W2ZnSe4 (Fd-3m)

W2ZnSe4 was modelled from Mo2ZnO4 (R-3m) by replacing Mo by W, then replacing O by Se.

Our DFT code relaxed the cell in r2SCAN, with our DFT code's soft PAW datasets, plane waves to 500 eV, Gaussian smearing of 0.1 eV. A copy was also relaxed with PBEsol (our DFT code), the machine-learned potential PET-MAD-S 1.6 and MS-B86bl (VASP).

Computing times, on virtual CPUs of a shared AMD EPYC server
Method | k-points | One run
r2SCAN (our DFT code) | 6×6×6 | 83 s on 1 CPU
PBEsol (our DFT code) | 6×6×6 | 41 s on 1 CPU
MS-B86bl (VASP) | 6×6×6 | not given
TPSS (VASP) | 6×6×6 | not given
HSE06 (our DFT code) | 6×6×6 | 38 s on 16 CPUs
PET-MAD-S 1.6 | n/a | under 1 s on 1 CPU
One run is the wall time to compute the 14-atom cell from scratch, at fixed geometry with those k-points, plus any analysis of its bands, orbitals and charges, which differs between methods.

A machine-learned potential finds that this structure, once disturbed, distorts and gains at least 233 meV per atom. MS-B86bl is a meta-GGA “made simple”, meant for molecules on metals. The density of states is a broadened average over interpolated bands, and can be 20% or more from the value at the Fermi level itself.

{"space_group": "Fd-3m (No. 227, origin choice 1)", "abc_angstrom": [10.533, 10.533, 10.533], "angles": [90, 90, 90], "sites": [["Se", "32e", 0.1191, 0.1191, 0.3809], ["Zn", "8a", 0, 0, 0], ["W", "16d", 0.125, 0.125, 0.625]]}

Property | r2SCAN | PBEsol | PET-MAD-S 1.6 | MS-B86bl
Formation energy (eV/atom) | −0.083 | −0.021 | n/a | 0.117
Volume per atom (Å³) | 20.87 | 20.40 | 20.80 | 20.89
Bulk modulus (GPa) | n/a | 104 | 104 | n/a
Density of states within 0.4 eV of E_F (states/eV per atom) | 0.78 | 0.91 | n/a | 0.90
Shear modulus (GPa) | n/a | 16 | 21 | n/a
Debye temperature from elasticity (K) | n/a | 169 | 191 | n/a
Highest phonon at Γ (cm⁻¹) | 266 | 271 | 277 | n/a

It has no band gap in r2SCAN, and the states at the Fermi level are mainly W d.

At 0 K, r2SCAN finds it unstable, with imaginary vibration at the zone centre (down to 279i cm⁻¹).